Relaxed structures: LaSe2

Films of LaSe2 with (001) faces were cut to different thicknesses. Each has the bulk's composition, and bare surfaces. The in-plane lattice was held at the bulk's, and all atoms relaxed.

The (001) surface of LaSe2 (P21/c), 4.2 Å film, relaxed in r2SCAN:
6
Lattice="8.6236 0 0 0 4.2866 0 0 0 15.1318" pbc="T T F"
Se 0.379 3.375 5.932
Se 4.77 0.523 6.576
La 1.819 1.245 7.246
La 6.836 3.041 7.886
Se 3.885 3.763 8.556
Se 8.276 0.912 9.2

The (001) surface of LaSe2 (P21/c), 4.2 Å film, relaxed in PBEsol:
6
Lattice="8.5028 0 0 0 4.2049 0 0 0 15.1318" pbc="T T F"
Se 0.328 3.334 5.936
Se 4.721 0.527 6.588
La 1.798 1.242 7.226
La 6.736 2.963 7.906
Se 3.813 3.678 8.544
Se 8.206 0.871 9.196

The (001) surface of LaSe2 (P21/c), 4.2 Å film, relaxed in HSE06:
6
Lattice="8.5891 0 0 0 4.273 0 0 0 15.1318" pbc="T T F"
Se 0.38 3.36 5.928
Se 4.747 0.523 6.579
La 1.808 1.234 7.249
La 6.812 3.039 7.882
Se 3.873 3.75 8.553
Se 8.24 0.913 9.204

The (001) surface of LaSe2 (P21/c), 8.4 Å film, relaxed in r2SCAN:
12
Lattice="8.6236 0 0 0 4.2866 0 0 0 19.3354" pbc="T T F"
Se 4.5 0.626 6.336
Se 0.844 3.316 6.291
La 6.691 2.98 6.926
La 1.788 1.215 8.111
Se 4.217 3.705 8.44
Se 7.424 1.017 8.881
Se 1.239 3.16 10.454
Se 4.446 1.562 10.895
La 6.875 3.359 11.224
La 1.972 0.837 12.409
Se 7.819 1.172 13.045
Se 4.163 2.77 13

The (001) surface of LaSe2 (P21/c), 8.4 Å film, relaxed in PBEsol:
12
Lattice="8.5028 0 0 0 4.2049 0 0 0 19.3354" pbc="T T F"
Se 0.973 3.235 6.392
Se 4.504 0.693 6.526
La 6.695 2.974 6.944
La 1.861 1.164 8.233
Se 4.283 3.53 8.628
Se 7.374 1.018 8.884
Se 1.167 3.121 10.451
Se 4.258 1.427 10.707
La 6.681 3.267 11.103
La 1.847 0.871 12.391
Se 4.038 2.796 12.809
Se 7.569 1.133 12.943

The (001) surface of LaSe2 (P21/c), 12.6 Å film, relaxed in r2SCAN:
18
Lattice="8.6236 0 0 0 4.2866 0 0 0 23.539" pbc="T T F"
Se 4.569 0.569 6.292
Se 0.972 3.311 6.386
La 6.778 2.948 6.776
La 1.877 1.222 8.266
Se 4.316 3.584 8.386
Se 7.478 1.028 8.77
Se 1.195 3.235 10.583
Se 4.368 1.445 10.753
La 6.75 3.311 10.901
La 1.921 0.976 12.638
Se 4.303 2.842 12.786
Se 7.476 1.052 12.956
Se 1.193 3.259 14.769
Se 4.355 0.703 15.153
La 6.794 3.064 15.273
La 1.893 1.339 16.763
Se 7.699 0.976 17.153
Se 4.102 3.718 17.247

The (001) surface of LaSe2 (P21/c), 12.6 Å film, relaxed in PBEsol:
18
Lattice="8.5028 0 0 0 4.2049 0 0 0 23.539" pbc="T T F"
Se 4.521 0.568 6.469
Se 1.026 3.215 6.485
La 6.722 2.887 6.851
La 1.911 1.15 8.357
Se 4.319 3.412 8.561
Se 7.411 0.982 8.823
Se 1.205 3.172 10.602
Se 4.305 1.356 10.751
La 6.666 3.216 10.899
La 1.883 0.989 12.64
Se 4.245 2.849 12.788
Se 7.344 1.033 12.937
Se 1.138 3.223 14.716
Se 4.231 0.793 14.978
La 6.639 3.055 15.182
La 1.827 1.318 16.688
Se 7.524 0.99 17.054
Se 4.028 3.637 17.07

The (001) surface of LaSe2 (P21/c), 12.6 Å film, relaxed in HSE06:
18
Lattice="8.5891 0 0 0 4.273 0 0 0 23.539" pbc="T T F"
Se 4.56 0.573 6.287
Se 0.972 3.323 6.385
La 6.76 2.951 6.794
La 1.866 1.241 8.27
Se 4.297 3.609 8.364
Se 7.447 1.032 8.781
Se 1.187 3.225 10.578
Se 4.353 1.454 10.76
La 6.715 3.31 10.91
La 1.921 0.963 12.629
Se 4.283 2.819 12.779
Se 7.449 1.048 12.961
Se 1.19 3.241 14.758
Se 4.339 0.664 15.175
La 6.77 3.032 15.269
La 1.876 1.322 16.745
Se 7.664 0.95 17.154
Se 4.076 3.7 17.252

The (001) surface of LaSe2 (P21/c), 16.8 Å film, relaxed in r2SCAN:
24
Lattice="8.6236 0 0 0 4.2866 0 0 0 27.7425" pbc="T T F"
Se 4.608 0.592 6.256
Se 1.008 3.324 6.386
La 6.803 2.96 6.715
La 1.902 1.238 8.277
Se 4.353 3.583 8.358
Se 7.504 1.047 8.721
Se 1.199 3.242 10.602
Se 4.352 1.485 10.681
La 6.753 3.322 10.8
La 1.937 0.961 12.7
Se 4.297 2.917 12.691
Se 7.488 1.05 12.881
Se 1.191 3.193 14.862
La 6.742 3.104 15.043
Se 4.381 0.773 15.052
La 1.926 1.179 16.943
Se 7.479 1.099 17.141
Se 4.326 3.628 17.061
Se 1.175 3.191 19.021
Se 4.326 1.44 19.384
La 6.776 3.382 19.466
La 1.876 0.816 21.028
Se 7.671 1.18 21.357
Se 4.071 2.735 21.487

The (001) surface of LaSe2 (P21/c), 16.8 Å film, relaxed in PBEsol:
24
Lattice="8.5028 0 0 0 4.2049 0 0 0 27.7425" pbc="T T F"
Se 4.541 0.627 6.474
Se 1.038 3.241 6.515
La 6.72 2.926 6.833
La 1.92 1.178 8.388
Se 4.336 3.433 8.584
Se 7.427 1.018 8.811
Se 4.302 1.417 10.721
Se 1.22 3.185 10.658
La 6.683 3.242 10.848
La 1.924 0.982 12.731
Se 4.258 2.937 12.735
Se 7.381 1.044 12.902
Se 1.176 3.146 14.84
Se 4.299 0.834 15.008
La 6.634 3.084 15.012
La 1.874 1.139 16.895
Se 4.256 3.52 17.021
Se 7.337 1.083 17.084
Se 1.131 3.12 18.932
Se 4.221 1.331 19.159
La 6.638 3.281 19.355
La 1.837 0.823 20.91
Se 7.519 1.139 21.227
Se 4.017 2.73 21.268

The (001) surface of LaSe2 (P21/c), 16.8 Å film, relaxed in HSE06:
24
Lattice="8.5891 0 0 0 4.273 0 0 0 27.7425" pbc="T T F"
Se 4.599 0.583 6.251
Se 1.011 3.33 6.394
La 6.79 2.954 6.738
La 1.891 1.253 8.294
Se 4.333 3.605 8.329
Se 7.47 1.043 8.737
Se 1.188 3.225 10.603
Se 4.334 1.474 10.696
La 6.71 3.312 10.813
La 1.932 0.941 12.7
Se 4.277 2.877 12.692
Se 7.457 1.04 12.886
Se 1.187 3.177 14.857
La 6.712 3.077 15.043
Se 4.368 0.741 15.05
La 1.935 1.176 16.929
Se 4.31 3.61 17.046
Se 7.456 1.089 17.139
Se 1.174 3.18 19.005
Se 4.311 1.469 19.413
La 6.753 3.389 19.448
La 1.854 0.817 21.005
Se 7.633 1.194 21.348
Se 4.045 2.72 21.491
